Relaxed structures: CdZnSSe

In CdZnSSe, every Zn atom was replaced by Be, Mg or Pb. Each began in the structure of CdZnSSe, and the atoms and the lattice relaxed within its symmetry.

CdZnSSe (Cm), relaxed in LDA (CP2K):
{"group": "Cm", "cell": {"a": 14.921, "b": 3.994, "c": 9.604, "beta": 105.46}, "sites": [["Cd", "2a", 0.0563, 0, 0.612], ["Cd", "2a", 0.1137, 0, 0.2323], ["Cd", "2a", 0.2259, 0.5, 0.9467], ["S", "2a", 0.0671, 0.5, 0.7733], ["S", "2a", 0.1916, 0, 0.4994], ["S", "2a", 0.241, 0, 0.107], ["Se", "2a", 0.0026, 0.5, 0.1437], ["Se", "2a", 0.3535, 0.5, 0.8081], ["Se", "2a", 0.3957, 0.5, 0.4195], ["Zn", "2a", 0.2767, 0.5, 0.5512], ["Zn", "2a", 0.3828, 0, 0.2713], ["Zn", "2a", 0.4472, 0, 0.8815]]}

CdMgSSe (Cm), relaxed in PBE (VASP):
{"group": "Cm", "cell": {"a": 15.494, "b": 4.224, "c": 10.032, "beta": 105.19}, "sites": [["Cd", "2a", 0.0565, 0, 0.6137], ["Cd", "2a", 0.1156, 0, 0.2296], ["Cd", "2a", 0.2233, 0.5, 0.9489], ["Mg", "2a", 0.2711, 0.5, 0.5525], ["Mg", "2a", 0.3843, 0, 0.2731], ["Mg", "2a", 0.4489, 0, 0.8819], ["S", "2a", 0.071, 0.5, 0.7663], ["S", "2a", 0.185, 0, 0.4926], ["S", "2a", 0.239, 0, 0.1003], ["Se", "2a", 0.0108, 0.5, 0.1482], ["Se", "2a", 0.351, 0.5, 0.8133], ["Se", "2a", 0.3976, 0.5, 0.4256]]}
